Relaxed structures: SrHfRu2Ge2

Films of SrHfRu2Ge2 with (100) faces were cut to different thicknesses. Each has the bulk's composition, and bare surfaces. Indices refer to the conventional cell of the ordered crystal (Pmn21). The in-plane lattice was held at the bulk's, and all atoms relaxed.

The (100) surface of SrHfRu2Ge2 (Pmn21), 4.4 Å film, relaxed in PBE (Quantum ESPRESSO):
12
Lattice="7.3898 0 0 0 7.1207 0 0 0 15.2119" pbc="T T F"
Sr 5.589 2.609 5.846
Ge 6.84 5.847 6
Ru 4.469 6.372 6.64
Ge 2.906 4.571 6.846
Hf 1.78 1.523 6.889
Ru 0.519 4 7.36
Ru 6.871 0.44 7.852
Hf 5.61 5.083 8.323
Ge 4.484 1.011 8.366
Ru 2.92 2.812 8.572
Ge 0.55 2.286 9.212
Sr 1.801 6.169 9.366

The (100) surface of SrHfRu2Ge2 (Pmn21), 6.6 Å film, relaxed in PBE (Quantum ESPRESSO):
18
Lattice="7.3898 0 0 0 7.1207 0 0 0 17.4238" pbc="T T F"
Sr 5.621 2.333 6.048
Ge 3.24 4.488 6.263
Ge 7.04 6.146 6.537
Ru 0.922 3.932 6.66
Ru 4.628 6.414 6.834
Hf 1.649 1.51 7.057
Ru 6.964 0.437 8.712
Ge 4.398 0.918 8.712
Ru 2.956 2.913 8.712
Ge 7.337 2.98 8.712
Hf 5.377 4.968 8.712
Sr 1.962 5.783 8.712
Hf 1.649 1.51 10.366
Ru 4.628 6.414 10.59
Ru 0.922 3.932 10.763
Ge 7.04 6.146 10.886
Ge 3.24 4.488 11.161
Sr 5.621 2.333 11.375

The (100) surface of SrHfRu2Ge2 (Pmn21), 8.8 Å film, relaxed in PBE (Quantum ESPRESSO):
24
Lattice="7.3898 0 0 0 7.1207 0 0 0 19.6357" pbc="T T F"
Sr 5.622 2.446 6.006
Ge 6.982 5.995 6.383
Ge 3.171 4.37 6.45
Ru 4.602 6.314 6.745
Ru 0.83 3.895 6.808
Hf 1.635 1.504 7.004
Ru 6.853 0.561 8.344
Ge 4.241 0.812 8.53
Ru 2.953 2.904 8.74
Hf 5.384 5.078 8.721
Sr 1.886 5.852 8.763
Ge 0.313 2.994 9.006
Ge 7.076 6.555 10.63
Hf 2.006 1.518 10.915
Sr 5.503 2.291 10.873
Ru 4.437 6.464 10.896
Ge 3.148 4.372 11.106
Ru 0.537 4.121 11.291
Hf 5.755 5.065 12.632
Ru 6.56 0.335 12.828
Ru 2.788 2.754 12.891
Ge 4.219 0.809 13.185
Ge 0.408 2.434 13.253
Sr 1.768 6.006 13.629
